Relaxed structures: CaCuIn

One point defect at a time was put into CaCuIn: Cu vacancy (next to 3 Ca and 6 In); Cu-on-In antisite. The perfect cell has 27 atoms. Its lattice was held, and the atoms relaxed.

CaCuIn (P31m), relaxed in r2SCAN:
{"group": "P31m", "cell": {"a": 7.413, "c": 4.16}, "sites": [["Ca", "3c", 0, 0.5899, 0.9999], ["Cu", "1a", 0, 0, 0.0002], ["Cu", "2b", "1/3", "2/3", 0.4999], ["In", "3c", 0, 0.25, 0.5001]]}

CaCuIn (P31m), relaxed in PBEsol:
{"group": "P31m", "cell": {"a": 7.34, "c": 4.119}, "sites": [["Ca", "3c", 0, 0.5898, 0.9999], ["Cu", "1a", 0, 0, 0.0002], ["Cu", "2b", "1/3", "2/3", 0.4999], ["In", "3c", 0, 0.251, 0.5001]]}

CaCuIn (P31m), relaxed in r2SCAN+SOC:
{"group": "P31m", "cell": {"a": 7.41, "c": 4.158}, "sites": [["Ca", "3c", 0, 0.4101, 0.0001], ["Cu", "1a", 0, 0, 0.9998], ["Cu", "2b", "1/3", "2/3", 0.5001], ["In", "3c", 0, 0.7503, 0.4999]]}

A neutral Cu vacancy (next to 3 Ca and 6 In) in CaCuIn (P31m), 27-atom cell, relaxed in r2SCAN:
{"group": "R3m", "cell": {"a": 12.839, "c": 12.479}, "sites": [["Ca", "9b", 0.059, 0.5295, 0.3301], ["Ca", "9b", 0.0593, 0.5297, 0.9992], ["Ca", "9b", 0.073, 0.5365, 0.671], ["Cu", "3a", 0, 0, 0.3345], ["Cu", "3a", 0, 0, 0.6611], ["Cu", "18c", 0.0014, 0.3365, 0.5001], ["In", "9b", 0.1658, 0.0829, 0.8266], ["In", "9b", 0.1694, 0.0847, 0.4966], ["In", "9b", 0.1719, 0.0859, 0.1778]]}

A neutral Cu vacancy (next to 3 Ca and 6 In) in CaCuIn (P31m), 27-atom cell, relaxed in PBEsol:
{"group": "R3m", "cell": {"a": 12.713, "c": 12.357}, "sites": [["Ca", "9b", 0.059, 0.5295, 0.3308], ["Ca", "9b", 0.0596, 0.5298, 0.9995], ["Ca", "9b", 0.0704, 0.5352, 0.6699], ["Cu", "3a", 0, 0, 0.335], ["Cu", "3a", 0, 0, 0.6621], ["Cu", "18c", 0.0011, 0.3359, 0.5], ["In", "9b", 0.166, 0.083, 0.8281], ["In", "9b", 0.1697, 0.0849, 0.4976], ["In", "9b", 0.17, 0.085, 0.175]]}

A neutral Cu vacancy (next to 3 Ca and 6 In) in CaCuIn (P31m), 27-atom cell, relaxed in r2SCAN+SOC:
{"group": "R3m", "cell": {"a": 12.834, "c": 12.475}, "sites": [["Ca", "9b", 0.059, 0.5295, 0.33], ["Ca", "9b", 0.0592, 0.5296, 0.9992], ["Ca", "9b", 0.0733, 0.5366, 0.6711], ["Cu", "3a", 0, 0, 0.3346], ["Cu", "3a", 0, 0, 0.6609], ["Cu", "18c", 0.0014, 0.3366, 0.5001], ["In", "9b", 0.1658, 0.0829, 0.8265], ["In", "9b", 0.1696, 0.0848, 0.4966], ["In", "9b", 0.1719, 0.0859, 0.178]]}

A neutral Cu-on-In antisite in CaCuIn (P31m), 27-atom cell, relaxed in r2SCAN:
27
Lattice="7.4126 0 4.1596 -3.7063 6.4195 4.1596 -3.7063 -6.4195 4.1596" pbc="T T T"
Cu -0.018 0.032 0.044
In -0.928 -1.579 2.079
In 1.831 0.014 2.079
Cu -0.904 1.567 2.085
Ca 1.517 -2.627 4.149
Ca -2.997 0.023 4.133
Cu -0.013 0.023 4.121
Ca 1.478 2.607 4.133
Ca -2.165 3.75 4.111
Ca -2.229 -3.795 4.193
Ca 4.401 0.033 4.193
Cu -0.007 -4.28 6.244
Cu -3.738 -2.199 6.243
Cu 3.711 -2.134 6.244
In -0.924 1.601 6.224
Cu 3.773 2.138 6.243
Cu -3.719 2.157 6.232
Cu -0.008 4.299 6.232
In 2.777 -4.811 6.252
In -0.918 -1.615 6.261
In 1.857 -0.013 6.261
Ca -3.053 0.004 8.308
Cu -0.007 0.012 8.318
Ca 1.523 2.646 8.308
Ca 1.55 -2.684 8.377
In -0.93 -1.597 10.38
In 1.848 0.007 10.38

A neutral Cu-on-In antisite in CaCuIn (P31m), 27-atom cell, relaxed in PBEsol:
27
Lattice="7.3397 0 4.1189 -3.6699 6.3564 4.1189 -3.6699 -6.3564 4.1189" pbc="T T T"
Cu -0.02 0.035 0.037
In -0.926 -1.561 2.058
In 1.814 0.021 2.058
Cu -0.897 1.553 2.065
Ca -2.21 -3.757 4.147
Ca 1.497 -2.593 4.108
Ca -2.972 0.023 4.096
Cu -0.019 0.033 4.086
Ca 4.359 0.036 4.147
Ca 1.466 2.585 4.096
Ca -2.141 3.709 4.077
In 2.746 -4.757 6.175
Cu -0.006 -4.238 6.176
Cu -3.703 -2.187 6.182
Cu 3.674 -2.114 6.176
In -0.916 -1.604 6.194
In 1.847 -0.009 6.194
In -0.92 1.594 6.178
Cu -3.682 2.135 6.178
Cu 3.745 2.113 6.182
Cu -0.008 4.256 6.178
Ca -3.024 -0.001 8.228
Cu -0.002 0.004 8.237
Ca 1.513 2.618 8.228
Ca 1.537 -2.662 8.29
In -0.921 -1.592 10.284
In 1.839 0.002 10.284

A neutral Cu-on-In antisite in CaCuIn (P31m), 27-atom cell, relaxed in r2SCAN+SOC:
27
Lattice="7.4098 0 4.1585 -3.7049 6.4171 4.1585 -3.7049 -6.4171 4.1585" pbc="T T T"
Cu -0.018 0.031 0.044
In -0.927 -1.578 2.078
In 1.831 0.014 2.078
Cu -0.903 1.565 2.084
Ca 1.516 -2.626 4.148
Ca -2.995 0.023 4.132
Cu -0.013 0.022 4.12
Ca 1.478 2.606 4.132
Ca -2.165 3.75 4.11
Ca -2.228 -3.794 4.192
Ca 4.399 0.033 4.192
Cu -0.007 -4.279 6.243
Cu -3.736 -2.197 6.241
Cu 3.709 -2.133 6.243
In -0.924 1.6 6.222
Cu 3.771 2.137 6.241
Cu -3.718 2.157 6.23
Cu -0.009 4.298 6.23
In 2.776 -4.809 6.251
In -0.918 -1.614 6.26
In 1.857 -0.012 6.26
Ca -3.052 0.004 8.305
Cu -0.007 0.013 8.316
Ca 1.522 2.645 8.305
Ca 1.549 -2.682 8.375
In -0.93 -1.597 10.377
In 1.848 0.007 10.377
